Relaxed structures: Ti4TaAl5

Films of Ti4TaAl5 were cut with (110) or (101) faces. Each has the bulk's composition, and bare surfaces. Indices refer to the conventional cell of the ordered crystal (P4/mmm). On the tetragonal axes of the simpler crystal in which Ti and Ta aren't told apart, (110) is of the type {110} and (101) is of the type {501}. The in-plane lattice was held at the bulk's, and all atoms relaxed.

The (110) surface of Ti4TaAl5 (P4/mmm), 7.9 Å film, relaxed in r2SCAN:
40
Lattice="20.395 0 0 0 3.979 0 0 0 18.936" pbc="T T F"
Al 2.047 0 6.453
Al 6.109 0 6.523
Al 10.197 0 6.535
Al 14.286 0 6.523
Al 18.348 0 6.453
Ta 0 1.99 6.528
Ti 4.067 1.99 6.528
Ti 16.328 1.99 6.528
Ti 8.15 1.99 6.566
Ti 12.245 1.99 6.566
Ta 0 0 8.447
Al 2.059 1.99 8.429
Al 6.1 1.99 8.442
Al 10.197 1.99 8.445
Al 14.295 1.99 8.442
Al 18.336 1.99 8.429
Ti 4.058 0 8.474
Ti 8.146 0 8.492
Ti 12.249 0 8.492
Ti 16.337 0 8.474
Ti 8.146 1.99 10.444
Ti 12.249 1.99 10.444
Al 2.059 0 10.507
Al 6.1 0 10.494
Al 10.197 0 10.491
Al 14.295 0 10.494
Al 18.336 0 10.507
Ta 0 1.99 10.489
Ti 4.058 1.99 10.462
Ti 16.337 1.99 10.462
Ta 0 0 12.408
Ti 4.067 0 12.408
Ti 8.15 0 12.37
Ti 12.245 0 12.37
Ti 16.328 0 12.408
Al 6.109 1.99 12.413
Al 10.197 1.99 12.401
Al 14.286 1.99 12.413
Al 2.047 1.99 12.483
Al 18.348 1.99 12.483

The (110) surface of Ti4TaAl5 (P4/mmm), 7.9 Å film, relaxed in PBEsol:
40
Lattice="20.2859 0 0 0 3.9573 0 0 0 18.936" pbc="T T F"
Al 2.043 0 6.463
Al 6.082 0 6.519
Al 10.143 0 6.545
Al 14.204 0 6.519
Al 18.242 0 6.463
Ta 0 1.979 6.557
Ti 4.051 1.979 6.559
Ti 8.112 1.979 6.595
Ti 12.173 1.979 6.595
Ti 16.235 1.979 6.559
Al 2.058 1.979 8.442
Al 6.074 1.979 8.445
Al 14.212 1.979 8.445
Al 18.228 1.979 8.442
Ta 0 0 8.458
Ti 4.059 0 8.486
Ti 8.093 0 8.501
Ti 12.193 0 8.501
Ti 16.226 0 8.486
Al 10.143 1.979 8.46
Ti 8.093 1.979 10.435
Ti 12.193 1.979 10.435
Al 2.058 0 10.494
Al 6.074 0 10.491
Al 10.143 0 10.476
Al 14.212 0 10.491
Al 18.228 0 10.494
Ta 0 1.979 10.478
Ti 4.059 1.979 10.45
Ti 16.226 1.979 10.45
Ti 8.112 0 12.341
Ti 12.173 0 12.341
Ta 0 0 12.379
Ti 4.051 0 12.377
Ti 16.235 0 12.377
Al 6.082 1.979 12.417
Al 10.143 1.979 12.391
Al 14.204 1.979 12.417
Al 2.043 1.979 12.473
Al 18.242 1.979 12.473

The (101) surface of Ti4TaAl5 (P4/mmm), 8.3 Å film, relaxed in r2SCAN:
30
Lattice="20.5881 0 0 0 2.8136 0 0 0 20.7652" pbc="T T F"
Al 1.825 1.407 6.584
Ti 12.084 0 6.666
Ti 16.071 0 7.126
Al 5.827 1.407 7.19
Al 9.859 1.407 7.568
Ta 20.294 0 7.68
Al 13.927 1.407 8.149
Ti 3.638 0 8.196
Al 17.996 1.407 8.591
Ti 7.659 0 8.729
Ti 11.731 0 9.274
Al 1.478 1.407 9.343
Ti 15.786 0 9.746
Al 5.473 1.407 9.847
Ta 19.819 0 10.383
Al 9.525 1.407 10.383
Al 13.577 1.407 10.918
Ti 3.265 0 11.019
Al 17.572 1.407 11.423
Ti 7.319 0 11.491
Ti 11.392 0 12.036
Al 1.054 1.407 12.175
Ti 15.413 0 12.57
Al 5.123 1.407 12.616
Ta 19.344 0 13.085
Al 9.192 1.407 13.197
Ti 2.979 0 13.639
Al 13.223 1.407 13.575
Ti 6.966 0 14.099
Al 17.225 1.407 14.181

The (101) surface of Ti4TaAl5 (P4/mmm), 8.3 Å film, relaxed in PBEsol:
30
Lattice="20.4779 0 0 0 2.7982 0 0 0 20.7652" pbc="T T F"
Ti 11.942 0 6.639
Al 1.912 1.399 6.646
Ti 16.001 0 7.083
Al 5.786 1.399 7.257
Al 9.73 1.399 7.556
Ta 20.26 0 7.707
Al 13.832 1.399 8.062
Ti 3.643 0 8.307
Al 17.93 1.399 8.54
Ti 7.593 0 8.796
Ti 11.645 0 9.221
Al 1.497 1.399 9.412
Ti 15.693 0 9.666
Al 5.451 1.399 9.939
Ta 19.713 0 10.383
Al 9.474 1.399 10.383
Al 13.498 1.399 10.826
Ti 3.256 0 11.1
Al 17.452 1.399 11.354
Ti 7.303 0 11.544
Ti 11.355 0 11.969
Al 1.018 1.399 12.225
Ti 15.305 0 12.458
Al 5.116 1.399 12.704
Ta 19.166 0 13.058
Al 9.219 1.399 13.209
Al 13.163 1.399 13.509
Ti 2.947 0 13.682
Ti 7.006 0 14.126
Al 17.036 1.399 14.119
